Relaxed structures: Ti8Si5Ge3

Hydrostatic pressure was applied to Ti8Si5Ge3. The atoms and the lattice relaxed at each pressure.

Ti8Si5Ge3 (Cm), unstable to distortion according to a learned potential, relaxed in revTPSS (VASP):
{"group": "Cm", "cell": {"a": 9.831, "b": 7.785, "c": 6.558, "beta": 107.0}, "sites": [["Ge", "2a", 0.3342, 0.5, 0.7344], ["Ge", "4b", 0.029, 0.2272, 0.745], ["Si", "2a", 0.2089, 0.5, 0.2731], ["Si", "2a", 0.2148, 0, 0.7762], ["Si", "2a", 0.3413, 0, 0.2278], ["Si", "4b", 0.0269, 0.2773, 0.2459], ["Ti", "2a", 0.0696, 0.5, 0.5607], ["Ti", "2a", 0.0743, 0, 0.0738], ["Ti", "2a", 0.4769, 0.5, 0.4245], ["Ti", "2a", 0.478, 0, 0.932], ["Ti", "4b", 0.2728, 0.2025, 0.4957], ["Ti", "4b", 0.2753, 0.2933, 0.0121]]}

Ti8Si5Ge3 (Cm), at 2 GPa, relaxed in PBE (VASP):
{"group": "Cm", "cell": {"a": 9.906, "b": 7.802, "c": 6.622, "beta": 107.33}, "sites": [["Ge", "2a", 0.334, 0.5, 0.7369], ["Ge", "4b", 0.0291, 0.2279, 0.7448], ["Si", "2a", 0.2092, 0.5, 0.2711], ["Si", "2a", 0.2147, 0, 0.7738], ["Si", "2a", 0.341, 0, 0.2303], ["Si", "4b", 0.0272, 0.2765, 0.2456], ["Ti", "2a", 0.0699, 0.5, 0.5585], ["Ti", "2a", 0.0747, 0, 0.0733], ["Ti", "2a", 0.4768, 0.5, 0.4249], ["Ti", "2a", 0.4773, 0, 0.9336], ["Ti", "4b", 0.2726, 0.2032, 0.4954], ["Ti", "4b", 0.2755, 0.2921, 0.013]]}

Ti8Si5Ge3 (Cm), at 2 GPa, relaxed in revTPSS (VASP):
{"group": "Cm", "cell": {"a": 9.781, "b": 7.761, "c": 6.521, "beta": 106.9}, "sites": [["Ge", "2a", 0.3341, 0.5, 0.7337], ["Ge", "4b", 0.029, 0.227, 0.745], ["Si", "2a", 0.2091, 0.5, 0.2737], ["Si", "2a", 0.215, 0, 0.7769], ["Si", "2a", 0.3411, 0, 0.227], ["Si", "4b", 0.0269, 0.2774, 0.246], ["Ti", "2a", 0.0692, 0.5, 0.5611], ["Ti", "2a", 0.0739, 0, 0.074], ["Ti", "2a", 0.4771, 0.5, 0.4243], ["Ti", "2a", 0.4783, 0, 0.9316], ["Ti", "4b", 0.2729, 0.2022, 0.4958], ["Ti", "4b", 0.2753, 0.2937, 0.012]]}

Ti8Si5Ge3 (Cm), at 4 GPa, relaxed in PBE (VASP):
{"group": "Cm", "cell": {"a": 9.852, "b": 7.776, "c": 6.581, "beta": 107.2}, "sites": [["Ge", "2a", 0.3339, 0.5, 0.7359], ["Ge", "4b", 0.0291, 0.2276, 0.7448], ["Si", "2a", 0.2093, 0.5, 0.2719], ["Si", "2a", 0.2149, 0, 0.7748], ["Si", "2a", 0.3409, 0, 0.2293], ["Si", "4b", 0.0271, 0.2767, 0.2457], ["Ti", "2a", 0.0695, 0.5, 0.559], ["Ti", "2a", 0.0744, 0, 0.0735], ["Ti", "2a", 0.4769, 0.5, 0.4247], ["Ti", "2a", 0.4777, 0, 0.9331], ["Ti", "4b", 0.2726, 0.2028, 0.4955], ["Ti", "4b", 0.2754, 0.2926, 0.0129]]}

Ti8Si5Ge3 (Cm), at 4 GPa, relaxed in revTPSS (VASP):
{"group": "Cm", "cell": {"a": 9.733, "b": 7.738, "c": 6.486, "beta": 106.79}, "sites": [["Ge", "2a", 0.3339, 0.5, 0.7329], ["Ge", "4b", 0.029, 0.2268, 0.7451], ["Si", "2a", 0.2092, 0.5, 0.2744], ["Si", "2a", 0.2152, 0, 0.7777], ["Si", "2a", 0.3409, 0, 0.2261], ["Si", "4b", 0.0269, 0.2775, 0.2461], ["Ti", "2a", 0.0688, 0.5, 0.5615], ["Ti", "2a", 0.0736, 0, 0.0741], ["Ti", "2a", 0.4773, 0.5, 0.4242], ["Ti", "2a", 0.4787, 0, 0.9313], ["Ti", "4b", 0.273, 0.2019, 0.4959], ["Ti", "4b", 0.2753, 0.294, 0.0118]]}

Ti8Si5Ge3 (Cm), at 8 GPa, relaxed in PBE (VASP):
{"group": "Cm", "cell": {"a": 9.752, "b": 7.73, "c": 6.508, "beta": 106.96}, "sites": [["Ge", "2a", 0.3337, 0.5, 0.7343], ["Ge", "4b", 0.0291, 0.2271, 0.7449], ["Si", "2a", 0.2095, 0.5, 0.2734], ["Si", "2a", 0.2152, 0, 0.7765], ["Si", "2a", 0.3406, 0, 0.2275], ["Si", "4b", 0.0271, 0.277, 0.2458], ["Ti", "2a", 0.0688, 0.5, 0.5599], ["Ti", "2a", 0.0738, 0, 0.0739], ["Ti", "2a", 0.4773, 0.5, 0.4242], ["Ti", "2a", 0.4784, 0, 0.9323], ["Ti", "4b", 0.2727, 0.2022, 0.4957], ["Ti", "4b", 0.2754, 0.2933, 0.0126]]}

Ti8Si5Ge3 (Cm), at 8 GPa, relaxed in revTPSS (VASP):
{"group": "Cm", "cell": {"a": 9.647, "b": 7.694, "c": 6.425, "beta": 106.62}, "sites": [["Ge", "2a", 0.3336, 0.5, 0.7316], ["Ge", "4b", 0.0291, 0.2265, 0.7451], ["Si", "2a", 0.2096, 0.5, 0.2757], ["Si", "2a", 0.2157, 0, 0.779], ["Si", "2a", 0.3405, 0, 0.2248], ["Si", "4b", 0.0269, 0.2777, 0.2461], ["Ti", "2a", 0.0681, 0.5, 0.5619], ["Ti", "2a", 0.073, 0, 0.0743], ["Ti", "2a", 0.4778, 0.5, 0.4239], ["Ti", "2a", 0.4794, 0, 0.9309], ["Ti", "4b", 0.2729, 0.2014, 0.4961], ["Ti", "4b", 0.2752, 0.2946, 0.0117]]}
